Computed properties of Tl2Au2SnS4 (Ibam)

Tl2Au2SnS4 was derived from Tl2Cu2SnS4 (Ibam) by replacing Cu by Au.

Method
VASP relaxed the cell in PBEsol, with PBE PAW potentials (S, Sn_d, Au, Tl_d), a 520 eV cutoff, Gaussian smearing of 0.02 eV. That geometry also served for the hybrid HSEsol (VASP).

Computing times, on virtual CPUs of a shared server
Method | k-points | One run
PBEsol (VASP) | 4×4×4 | 2.4 min on 12 CPUs
HSEsol (VASP) | 2×2×2 | 7.6 min on 16 CPUs
One run is the wall time to compute the 18-atom cell from scratch, at fixed geometry with those k-points, plus any analysis of its bands, orbitals and charges, which differs between methods.

An atom moved by 1.1 Å as the cell relaxed, so its bonds may not be those that it was built with. The cell's proportions changed by 23% as it relaxed. A machine-learned potential finds that this structure, once disturbed, distorts and gains at least 48 meV per atom. Spin-orbit coupling is left out of the properties listed below, though the crystal holds Tl. The formation energy's elemental references include the S8 molecule.

Structure
The crystal is orthorhombic (Ibam). Its primitive cell in fractional coordinates:
a, b, c = 9.074, 9.074, 9.074 Å; α, β, γ = 140.62°, 102.37°, 90.74°
S 0.4901 0.6533 0.4078
S 0.0099 0.4177 0.1632
S 0.2546 0.8467 0.8368
S 0.2454 0.0823 0.5922
S 0.7454 0.1533 0.1632
S 0.9901 0.5823 0.8368
S 0.5099 0.3467 0.5922
S 0.7546 0.9177 0.4078
Au 0.8862 0.75 0.1362
Au 0.3862 0.25 0.1362
Au 0.1138 0.25 0.8638
Au 0.6138 0.75 0.8638
Sn 0.75 0.25 0.5
Sn 0.25 0.75 0.5
Tl 0.3818 0.7104 0.0922
Tl 0.1182 0.2104 0.3285
Tl 0.6182 0.2896 0.9078
Tl 0.8818 0.7896 0.6715

Properties
Property | Method and value
Band gap (eV) | PBEsol gives 0.84, HSEsol gives 1.62
Formation energy (eV/atom) | PBEsol gives −0.244
Volume per atom (Å³) | PBEsol gives 24.64
Harmonic-mean electron mass (m_e) | PBEsol gives 0.378

In PBEsol the gap is indirect; the valence edge is mainly S p and Au d. The machine-learned potential MACE-MPA-0 disagrees on the volume per atom, giving 27.94 Å³. Local-orbital PBE in the program CP2K disagrees on the volume per atom, giving 27.78 Å³.

Stability
At 0 K, the machine-learned potential MACE-MPA-0 finds a vibration that is very soft or unstable.